Relaxed structures: Si4C3Ge

In Si4C3Ge, every Si atom was replaced by Sn or Pb. Each began in the structure of Si4C3Ge, and the atoms and the lattice relaxed within its symmetry.

Si4C3Ge (R3m), unstable to distortion according to a learned potential, relaxed in rev-vdW-DF2 (VASP):
{"group": "R3m", "cell": {"a": 3.048, "c": 39.56}, "sites": [["C", "3a", 0, 0, 0.2303], ["C", "3a", 0, 0, 0.4997], ["C", "3a", 0, 0, 0.769], ["Ge", "3a", 0, 0, 0.0225], ["Si", "3a", 0, 0, 0.0859], ["Si", "3a", 0, 0, 0.2784], ["Si", "3a", 0, 0, 0.5474], ["Si", "3a", 0, 0, 0.8167]]}
